Monoclinic Ca4O4BrCl3 from first principles

Ca4O4BrCl3 was modelled from CaOCl (C2/m) by replacing 25% of the Cl by Br in an ordered pattern.

How was it computed?
Our DFT code relaxed the cell in r2SCAN+D3(BJ), with our DFT code's soft PAW datasets, plane waves to 500 eV, Gaussian smearing of 0.02 eV. A copy was also relaxed with the hybrid HSE06+D3(BJ) (our DFT code) and rVV10 (our DFT code).

Computing times, on virtual CPUs of a shared AMD EPYC server
Method | k-points | One run
r2SCAN+D3(BJ) (our DFT code) | 6×4×6 | 2.3 min on 1 CPU
rVV10 (our DFT code) | 6×4×6 | 1.8 min on 1 CPU
r2SCAN+D4 (VASP) | 6×4×6 | not given
HSE06+D3(BJ) (our DFT code) | 4×3×4 | 99 s on 2 CPUs
One run is the wall time to compute the 12-atom cell from scratch, at fixed geometry with those k-points, plus any analysis of its bands, orbitals and charges, which differs between methods. Semilocal runs correct the energies, forces and stresses of HSE06+D3(BJ) (our DFT code) for a coarse k-mesh, and a single run's time leaves them out.

The formation energy's elemental references include the Br2 molecule. HSE06+D3(BJ) (our DFT code): In tests on layered crystals, this functional made a layer's own lattice about 1% too small, and put the layers about 3% too close. The HSE06+D3(BJ) k-mesh is coarse, which can put its gap about 0.05 eV off.

Where are the atoms?
The crystal is monoclinic (Cm). Its primitive cell in POSCAR format:
Ca4O4BrCl3
1.0
0 4.3967 0
6.1918 0 -0.071
-2.3041 -2.1984 -8.7086
O Br Cl Ca
4 1 3 4
Direct
0.8321 0.5008 0.003
0.3307 0.0004 0.001
0.1709 0.5008 0.003
0.6703 0.0004 0.001
0.8264 0.0472 0.6527
0.3385 0.5515 0.6771
0.664 0.4481 0.328
0.1618 0.9473 0.3236
0.5826 0.776 0.1653
0.0834 0.2763 0.1669
0.9188 0.7228 0.8375
0.4205 0.2285 0.841

What does the calculation predict?
Property | Method and value
Band gap (eV) | r2SCAN+D3(BJ) gives 3.49, HSE06+D3(BJ) gives 5.22, rVV10 gives 2.62
Formation energy (eV/atom) | r2SCAN+D3(BJ) gives −2.452, HSE06+D3(BJ) gives −2.361, rVV10 gives −2.370
Volume per atom (Å³) | r2SCAN+D3(BJ) gives 19.82, HSE06+D3(BJ) gives 19.35, rVV10 gives 20.20
Harmonic-mean hole mass (m_e) | r2SCAN+D3(BJ) gives 2.52, rVV10 gives 2.40

In r2SCAN+D3(BJ) the gap is indirect; the valence edge is mainly O p; the conduction edge is mainly O p.

What is known of its stability?
At 0 K, r2SCAN+D3(BJ) finds no imaginary vibration at the zone centre, though rVV10 finds almost no stiffness against one strain.